Cubic Li4Ga4Si3Ge from first principles

This crystal was built from LiGaSi (F-43m) by replacing 25% of the Si by Ge in an ordered pattern.

Method
We optimised the atoms and lattice with plane-wave PBEsol in GPAW, keeping the symmetry. For comparison we relaxed it with the machine-learned potential PET-OMat-S.

Computing times, on virtual CPUs of a shared Intel Xeon server
Method | k-points | One run
PBEsol (GPAW) | 5×5×5 | 25 s on 2 CPUs
PET-OMat-S | n/a | under 1 s on 1 CPU
One run is the wall time to compute the 12-atom cell from scratch, at fixed geometry with those k-points, plus any analysis of its bands, orbitals and charges, which differs between methods.

The density of states is a broadened average over interpolated bands, and can be 20% or more from the value at the Fermi level itself.

Structure
The crystal is cubic (P-43m). Its primitive cell in POSCAR format:
Li4Ga4Si3Ge
1.0
0 5.8864 0
0 0 5.8864
5.8864 0 0
Li Ge Si Ga
4 1 3 4
Direct
0 0 0
0 0.5 0.5
0.5 0 0.5
0.5 0.5 0
0.5 0.5 0.5
0.5 0 0
0 0.5 0
0 0 0.5
0.752 0.752 0.752
0.752 0.248 0.248
0.248 0.752 0.248
0.248 0.248 0.752

Properties
Property | Method and value
Formation energy (eV/atom) | PBEsol gives −0.180, PET-OMat-S gives −0.176
Volume per atom (Å³) | PBEsol gives 17.00, PET-OMat-S gives 17.17
Bulk modulus (GPa) | PBEsol gives 62, PET-OMat-S gives 64
Density of states within 0.4 eV of E_F (states/eV per atom) | PBEsol gives 0.05
Shear modulus (GPa) | PBEsol gives 45, PET-OMat-S gives 45
Debye temperature from elasticity (K) | PBEsol gives 440, PET-OMat-S gives 441

It has no band gap in PBEsol, and the states at the Fermi level are mainly Si p and Ga p.

Stability
At 0 K, PBEsol finds no imaginary vibration at the zone centre.